Relaxed structures: LiNbO3

In LiNbO3, a fraction x of the Nb atoms was replaced by Ta. Every composition used one cell of 10 atoms with 2 of these sites, and the atoms and the lattice relaxed.

LiNbO3 (C2/m), unstable to distortion according to a learned potential, relaxed in r2SCAN (VASP):
{"group": "C2/m", "cell": {"a": 5.029, "b": 9.647, "c": 5.02, "beta": 102.2}, "sites": [["Li", "4h", 0, 0.3395, 0.5], ["Nb", "4g", 0, 0.1562, 0], ["O", "4i", 0.2014, 0, 0.2052], ["O", "8j", 0.2435, 0.2072, 0.7625]]}

LiTaO3 (C2/m), unstable to distortion according to a learned potential, relaxed in PBEsol (Quantum ESPRESSO):
{"group": "C2/m", "cell": {"a": 5.053, "b": 9.564, "c": 5.046, "beta": 102.86}, "sites": [["Li", "4h", 0, 0.3401, 0.5], ["O", "4i", 0.1995, 0, 0.2085], ["O", "8j", 0.2466, 0.2055, 0.7634], ["Ta", "4g", 0, 0.1578, 0]]}

LiTaO3 (C2/m), unstable to distortion according to a learned potential, relaxed in LDA (VASP):
{"group": "C2/m", "cell": {"a": 5.009, "b": 9.515, "c": 4.942, "beta": 103.47}, "sites": [["Li", "4h", 0, 0.3439, 0.5], ["O", "4i", 0.2059, 0, 0.2123], ["O", "8j", 0.2465, 0.2046, 0.7599], ["Ta", "4g", 0, 0.1577, 0]]}

LiTaO3 (C2/m), unstable to distortion according to a learned potential, relaxed in r2SCAN (VASP):
{"group": "C2/m", "cell": {"a": 5.061, "b": 9.6, "c": 5.042, "beta": 102.68}, "sites": [["Li", "4h", 0, 0.3386, 0.5], ["O", "4i", 0.1987, 0, 0.2082], ["O", "8j", 0.247, 0.2057, 0.7635], ["Ta", "4g", 0, 0.1575, 0]]}
